Computed properties of SrBa2PbTeSe3 (Pm)

SrBa2PbTeSe3 was modelled from SrCa2PbTe4 (P2/m) by replacing 75% of the Te by Se in an ordered pattern, then replacing Ca by Ba.

Our DFT code relaxed the cell in HSE06, with our DFT code's soft PAW datasets, plane waves to 420 eV, Gaussian smearing of 0.02 eV, and energies, forces and stresses corrected to twice the k-points along each axis by r2SCAN's change. That geometry also served for G0W0@HSE06 (VASP). A copy was also relaxed with r2SCAN (our DFT code).

Computing times, on virtual CPUs of a shared AMD EPYC server
Method | k-points | One run
HSE06 (our DFT code) | 2×4×2 | 91 s on 1 CPU
r2SCAN (our DFT code) | 3×6×3 | 69 s on 1 CPU
r2SCAN+rVV10 (VASP) | 3×6×3 | not given
DD-r2SCANH (our DFT code) | 2×3×2 | 84 s on 1 CPU
G0W0@HSE06 (VASP) | 2×3×2 | not given
evGW0@r2SCAN (VASP) | 2×3×2 | not given
G0W0+BSE (VASP) | 4×6×4 | not given
One run is the wall time to compute the 8-atom cell from scratch, at fixed geometry with those k-points, plus any analysis of its bands, orbitals and charges, which differs between methods. One run of DD-r2SCANH (our DFT code) leaves out the run for its permittivity. Semilocal runs correct the energies, forces and stresses of HSE06 (our DFT code) for a coarse k-mesh, and a single run's time leaves them out. The time of a method with +BSE in its name includes its semilocal bands and screening, but not the run whose gap it borrows.

The G0W0@HSE06 gap is rough, as its basis and k-mesh aren't fully converged. Spin-orbit coupling is left out of the properties listed below, though the crystal holds Pb and Te. The HSE06 k-mesh is coarse, which can put its gap about 0.05 eV off.

Method | Band gap (eV) | Formation energy (eV/atom) | Volume per atom (Å³) | Harmonic-mean electron mass (m_e)
HSE06 | 2.80 | −1.772 | 34.89 | n/a
G0W0@HSE06 | 3.31 | n/a | n/a | n/a
r2SCAN | 2.46 | −1.859 | 35.07 | 0.429

The self-consistent evGW0@r2SCAN in the program VASP gives a band gap of 3.23 eV. Local-orbital optB88-vdW in the program CP2K disagrees on the harmonic-mean electron mass, giving 0.306 m_e. Excitons were added by the Bethe-Salpeter equation (G0W0+BSE, in VASP), on r2SCAN bands moved rigidly to the gap of G0W0@HSE06. The equation's k-mesh and limited bands can put its refractive index 5% off, or 10% near the absorption edge. Too narrow a borrowed gap puts the excitons too low by as much, and an index too high. In G0W0+BSE, the mean refractive index at 589 nm is 2.75.

At 0 K, HSE06 finds a vibration that is very soft or unstable, though PBEsol in our DFT code finds no imaginary vibration at the zone centre.

The crystal is monoclinic, Pm (No. 6), with a = 7.992 Å, b = 4.617 Å, c = 8.019 Å, β = 109.4°. Its sites are Ba 1b (0.496, 1/2, 0.003), 1a (0.485, 0, 0.489); Sr 1a (0.011, 0, 0.013); Se 1a (0.764, 0, 0.256), 1a (0.239, 0, 0.748), 1b (0.239, 1/2, 0.242); Te 1b (0.767, 1/2, 0.751); Pb 1b (0.000, 1/2, 0.498).